Computed properties of LuSc4N5 (I4/m)

LuSc4N5 was built from YSc4N5 (I4/m; itself made from ScN by substitution) by replacing Y by In, then replacing In by Lu.

How was it computed?
Structure relaxed by PBEsol in a DFT program. Also run on that structure: the hybrid HSE03. Relaxed separately: the machine-learned potential PET-OMat-S and r2SCAN.

Computing times, on virtual CPUs of a shared Intel Xeon (Granite Rapids) server
Method | k-points | One run
PBEsol | 6×6×6 | 59 s on 1 CPU
r2SCAN | 6×6×6 | 38 s on 1 CPU
HSE03 | 4×4×4 | 3.5 min on 1 CPU
PET-OMat-S | n/a | under 1 s on 1 CPU
One run is the wall time to compute the 10-atom cell from scratch, at fixed geometry with those k-points, plus any analysis of its bands, orbitals and charges, which differs between methods.

Where are the atoms?
data_LuSc4N5
_symmetry_space_group_name_H-M 'I4/m'
_symmetry_Int_Tables_number 87
_cell_length_a 7.137
_cell_length_b 7.137
_cell_length_c 4.522
_cell_angle_alpha 90
_cell_angle_beta 90
_cell_angle_gamma 90
loop_
_atom_site_label
_atom_site_fract_x
_atom_site_fract_y
_atom_site_fract_z
N1 0 0 0.5
N2 0.1018 0.305 0
Sc1 0.4007 0.1985 0
Lu1 0 0 0

Lu has 6 N at 2.26 to 2.29 Å; Sc has 6 N at 2.21 to 2.27 Å.

What does the calculation predict?
Property | Method and value
Band gap (eV) | PBEsol gives 0.00, HSE03 gives 0.66, r2SCAN gives 0.27
Formation energy (eV/atom) | PBEsol gives −2.030, PET-OMat-S gives −1.951, r2SCAN gives −2.158
Volume per atom (Å³) | PBEsol gives 11.52, PET-OMat-S gives 11.92, r2SCAN gives 11.77
Bulk modulus (GPa) | PBEsol gives 206, PET-OMat-S gives 188
Highest TO phonon at Γ (cm⁻¹) | PBEsol gives 566, PET-OMat-S gives 554, r2SCAN gives 577

It has no band gap in PBEsol.

What is known of its stability?
At 0 K, PBEsol finds no imaginary vibration at the zone centre.